Relaxed structures: Co5InAl4

Films of Co5InAl4 with (101) faces were cut to different thicknesses. Each has the bulk's composition, and bare surfaces. Indices refer to the conventional cell of the ordered crystal (P4/mmm). On the cubic axes of the simpler crystal in which Al and In aren't told apart, (101) is of the type {510}. The in-plane lattice was held at the bulk's, and all atoms relaxed.

The (101) surface of Co5InAl4 (P4/mmm), 5.6 Å film, spin-polarized, relaxed in r2SCAN:
20
Lattice="15.0687 0 0 0 2.8427 0 0 0 18.042" pbc="T T F"
Al 0.828 1.421 6.393
Co 9.322 0 6.736
Al 3.893 1.421 6.914
Co 11.804 0 7.239
Co 14.282 0 7.508
In 7.158 1.421 7.451
Co 2.181 0 7.791
Co 5.079 0 8.4
Al 10.117 1.421 8.537
Al 12.902 1.421 8.981
Al 0.561 1.421 9.061
Al 3.346 1.421 9.505
Co 8.383 0 9.642
Co 11.282 0 10.251
Co 14.25 0 10.534
In 6.305 1.421 10.591
Co 1.659 0 10.803
Al 9.57 1.421 11.128
Co 4.141 0 11.306
Al 12.635 1.421 11.649

The (101) surface of Co5InAl4 (P4/mmm), 5.6 Å film, spin-polarized, relaxed in PBEsol:
20
Lattice="15.059 0 0 0 2.8382 0 0 0 18.042" pbc="T T F"
Al 0.67 1.419 6.376
Al 3.83 1.419 6.738
Co 9.413 0 6.923
Co 11.695 0 7.37
In 7.205 1.419 7.538
Co 14.279 0 7.583
Co 2.125 0 7.672
Co 5.027 0 8.187
Al 10.112 1.419 8.695
Al 12.878 1.419 8.977
Al 0.576 1.419 9.065
Al 3.342 1.419 9.347
Co 8.427 0 9.855
Co 11.329 0 10.37
Co 14.234 0 10.459
In 6.25 1.419 10.504
Co 1.759 0 10.672
Co 4.041 0 11.119
Al 9.624 1.419 11.304
Al 12.784 1.419 11.666

The (101) surface of Co5InAl4 (P4/mmm), 8.4 Å film, spin-polarized, relaxed in r2SCAN:
30
Lattice="15.0687 0 0 0 2.8427 0 0 0 20.8292" pbc="T T F"
Al 0.932 1.421 6.535
Co 9.378 0 6.566
Co 11.782 0 7.042
Al 3.9 1.421 7.105
In 7.132 1.421 7.298
Co 14.351 0 7.539
Co 2.223 0 8.018
Al 10.164 1.421 8.39
Co 5.145 0 8.52
Al 12.841 1.421 8.838
Al 0.514 1.421 9.182
Co 8.457 0 9.359
Al 3.44 1.421 9.737
Co 11.228 0 10.053
Co 13.998 0 10.415
In 6.464 1.421 10.415
Co 1.7 0 10.776
Al 9.487 1.421 11.093
Co 4.471 0 11.47
Al 12.414 1.421 11.648
Al 0.086 1.421 11.991
Co 7.782 0 12.309
Al 2.764 1.421 12.439
Co 10.704 0 12.811
Co 13.646 0 13.29
In 5.796 1.421 13.531
Al 9.028 1.421 13.724
Co 1.146 0 13.787
Co 3.55 0 14.263
Al 11.995 1.421 14.294

The (101) surface of Co5InAl4 (P4/mmm), 8.4 Å film, spin-polarized, relaxed in PBEsol:
30
Lattice="15.059 0 0 0 2.8382 0 0 0 20.8292" pbc="T T F"
Al 0.884 1.419 6.562
Co 9.343 0 6.666
Al 3.911 1.419 7.09
Co 11.666 0 7.165
In 7.173 1.419 7.322
Co 14.396 0 7.633
Co 2.229 0 8.009
Al 10.108 1.419 8.408
Co 5.16 0 8.504
Al 12.808 1.419 8.793
Al 0.529 1.419 9.211
Co 8.435 0 9.435
Al 3.443 1.419 9.715
Co 11.205 0 10.064
Co 13.989 0 10.415
In 6.46 1.419 10.415
Co 1.714 0 10.765
Al 9.477 1.419 11.114
Co 4.484 0 11.394
Al 12.39 1.419 11.618
Al 0.112 1.419 12.036
Co 7.759 0 12.325
Al 2.812 1.419 12.421
Co 10.69 0 12.82
Co 13.583 0 13.197
In 5.746 1.419 13.507
Co 1.253 0 13.665
Al 9.008 1.419 13.739
Co 3.577 0 14.163
Al 12.036 1.419 14.267

The (101) surface of Co5InAl4 (P4/mmm), 11.1 Å film, spin-polarized, relaxed in r2SCAN:
40
Lattice="15.0687 0 0 0 2.8427 0 0 0 23.6164" pbc="T T F"
Co 9.397 0 6.503
Al 0.925 1.421 6.61
Co 11.808 0 7.009
Al 3.871 1.421 7.106
In 7.128 1.421 7.232
Co 14.398 0 7.633
Co 2.22 0 8.071
Al 10.171 1.421 8.325
Co 5.13 0 8.477
Al 12.845 1.421 8.825
Co 8.468 0 9.28
Al 0.55 1.421 9.266
Al 3.452 1.421 9.768
Co 11.218 0 9.98
In 6.488 1.421 10.31
Co 13.986 0 10.438
Co 1.735 0 10.874
Al 9.501 1.421 11.038
Co 4.511 0 11.447
Al 12.316 1.421 11.591
Al 0.076 1.421 12.025
Co 7.881 0 12.169
Al 2.891 1.421 12.579
Co 10.658 0 12.742
Co 13.475 0 13.178
In 5.905 1.421 13.306
Co 1.175 0 13.636
Al 8.94 1.421 13.848
Co 3.925 0 14.336
Al 11.842 1.421 14.351
Al 14.616 1.421 14.792
Co 7.262 0 15.139
Al 2.222 1.421 15.291
Co 10.172 0 15.545
Co 13.063 0 15.984
In 5.264 1.421 16.384
Al 8.521 1.421 16.51
Co 0.585 0 16.608
Al 11.467 1.421 17.006
Co 2.995 0 17.114

The (101) surface of Co5InAl4 (P4/mmm), 11.1 Å film, spin-polarized, relaxed in PBEsol:
40
Lattice="15.059 0 0 0 2.8382 0 0 0 23.6164" pbc="T T F"
Co 9.336 0 6.62
Al 0.897 1.419 6.604
Co 11.664 0 7.123
Al 3.883 1.419 7.116
In 7.162 1.419 7.289
Co 14.426 0 7.67
Co 2.223 0 8.07
Al 10.109 1.419 8.357
Co 5.129 0 8.507
Al 12.81 1.419 8.758
Al 0.54 1.419 9.265
Co 8.467 0 9.398
Al 3.441 1.419 9.766
Co 11.212 0 10.001
In 6.478 1.419 10.331
Co 13.956 0 10.424
Co 1.724 0 10.857
Al 9.517 1.419 11.081
Co 4.508 0 11.431
Al 12.324 1.419 11.599
Al 0.061 1.419 12.017
Co 7.877 0 12.185
Al 2.867 1.419 12.536
Co 10.66 0 12.759
Co 13.488 0 13.193
In 5.906 1.419 13.286
Co 1.172 0 13.616
Al 8.944 1.419 13.851
Co 3.918 0 14.218
Al 11.845 1.419 14.351
Al 14.633 1.419 14.858
Co 7.255 0 15.109
Al 2.275 1.419 15.26
Co 10.162 0 15.546
Co 13.017 0 15.946
In 5.223 1.419 16.328
Co 0.721 0 16.494
Al 8.501 1.419 16.501
Co 3.048 0 16.997
Al 11.487 1.419 17.013
